Relaxed structures: SrC2

A uniaxial stress strained SrC2 along [001]. Positive strain is tensile. The atoms and the rest of the lattice relaxed, so that the only stress is the imposed one.

SrC2 (C2/c), relaxed in PBE (VASP):
{"group": "C2/c", "cell": {"a": 7.087, "b": 4.436, "c": 7.895, "beta": 108.5}, "sites": [["C", "8f", 0.2277, 0.351, 0.4408], ["Sr", "4e", 0, 0.1798, 0.75]]}

SrC2 (C2/c), -1% uniaxial strain along [001], relaxed in PBE (VASP):
{"group": "C2/c", "cell": {"a": 7.081, "b": 4.467, "c": 7.815, "beta": 108.23}, "sites": [["C", "8f", 0.2263, 0.3532, 0.9422], ["Sr", "4e", 0, 0.1813, 0.25]]}

SrC2 (C2/c), -1% uniaxial strain along [001], relaxed in LDA (GPAW):
{"group": "C2/c", "cell": {"a": 6.86, "b": 4.358, "c": 7.567, "beta": 107.33}, "sites": [["C", "8f", 0.2218, 0.3563, 0.9424], ["Sr", "4e", 0, 0.173, 0.25]]}

SrC2 (C2/c), -1% uniaxial strain along [001], relaxed in optB88-vdW (SIESTA):
{"group": "C2/c", "cell": {"a": 7.036, "b": 4.497, "c": 7.573, "beta": 106.17}, "sites": [["C", "8f", 0.2156, 0.3596, 0.9456], ["Sr", "4e", 0, 0.1802, 0.25]]}

SrC2 (C2/c), -2% uniaxial strain along [001], relaxed in PBE (VASP):
{"group": "C2/c", "cell": {"a": 7.074, "b": 4.505, "c": 7.736, "beta": 108.12}, "sites": [["C", "8f", 0.2256, 0.3555, 0.9439], ["Sr", "4e", 0, 0.1832, 0.25]]}

SrC2 (C2/c), -2% uniaxial strain along [001], relaxed in LDA (GPAW):
{"group": "C2/c", "cell": {"a": 6.853, "b": 4.4, "c": 7.49, "beta": 107.4}, "sites": [["C", "8f", 0.2215, 0.3584, 0.9442], ["Sr", "4e", 0, 0.1751, 0.25]]}

SrC2 (C2/c), -2% uniaxial strain along [001], relaxed in optB88-vdW (SIESTA):
{"group": "C2/c", "cell": {"a": 7.036, "b": 4.543, "c": 7.496, "beta": 106.4}, "sites": [["C", "8f", 0.2158, 0.3615, 0.9476], ["Sr", "4e", 0, 0.1825, 0.25]]}

SrC2 (C2/c), -3% uniaxial strain along [001], relaxed in PBE (VASP):
{"group": "C2/c", "cell": {"a": 7.067, "b": 4.551, "c": 7.658, "beta": 108.16}, "sites": [["C", "8f", 0.2255, 0.3578, 0.9459], ["Sr", "4e", 0, 0.1859, 0.25]]}

SrC2 (C2/c), -3% uniaxial strain along [001], relaxed in LDA (GPAW):
{"group": "C2/c", "cell": {"a": 6.842, "b": 4.453, "c": 7.413, "beta": 107.56}, "sites": [["C", "8f", 0.2217, 0.3605, 0.9463], ["Sr", "4e", 0, 0.1782, 0.25]]}

SrC2 (C2/c), -3% uniaxial strain along [001], relaxed in optB88-vdW (SIESTA):
{"group": "C2/c", "cell": {"a": 7.028, "b": 4.599, "c": 7.419, "beta": 106.8}, "sites": [["C", "8f", 0.2169, 0.3635, 0.9498], ["Sr", "4e", 0, 0.1855, 0.25]]}

SrC2 (C2/c), -3% uniaxial strain along [001], other dimensions held, relaxed in PBE (VASP):
{"group": "C2/c", "cell": {"a": 7.065, "b": 4.436, "c": 7.658, "beta": 107.97}, "sites": [["C", "8f", 0.2238, 0.356, 0.9429], ["Sr", "4e", 0, 0.1791, 0.25]]}

SrC2 (C2/c), -3% uniaxial strain along [001], other dimensions held, relaxed in LDA (GPAW):
{"group": "C2/c", "cell": {"a": 6.846, "b": 4.326, "c": 7.414, "beta": 106.95}, "sites": [["C", "8f", 0.2188, 0.3585, 0.9432], ["Sr", "4e", 0, 0.1709, 0.25]]}

SrC2 (C2/c), -3% uniaxial strain along [001], other dimensions held, relaxed in optB88-vdW (SIESTA):
{"group": "C2/c", "cell": {"a": 7.02, "b": 4.453, "c": 7.422, "beta": 105.36}, "sites": [["C", "8f", 0.2121, 0.3606, 0.9466], ["Sr", "4e", 0, 0.178, 0.25]]}
